Relaxed structures: WGeSi

One point defect at a time was put into WGeSi: Ge-on-Si antisite; Ge vacancy; B interstitial. The perfect cell has 27 atoms. Its lattice was held, and the atoms relaxed.

A neutral B interstitial in WGeSi (I4mm), 27-atom cell, relaxed in PBEsol (VASP):
{"group": "Imm2", "cell": {"a": 9.768, "b": 9.768, "c": 8.006}, "sites": [["B", "2b", 0, 0.5, 0.3894], ["Ge", "2a", 0, 0, 0.9998], ["Ge", "4c", 0.188, 0.5, 0.5051], ["Ge", "4d", 0, 0.3334, 0.0004], ["Ge", "8e", 0.1701, 0.1648, 0.5034], ["Si", "2a", 0, 0, 0.3317], ["Si", "4c", 0.1657, 0.5, 0.8315], ["Si", "4d", 0, 0.3064, 0.3302], ["Si", "8e", 0.1643, 0.1694, 0.8279], ["W", "2a", 0, 0, 0.6702], ["W", "4c", 0.1663, 0.5, 0.1737], ["W", "4d", 0, 0.3348, 0.6668], ["W", "8e", 0.1666, 0.1666, 0.1708]]}
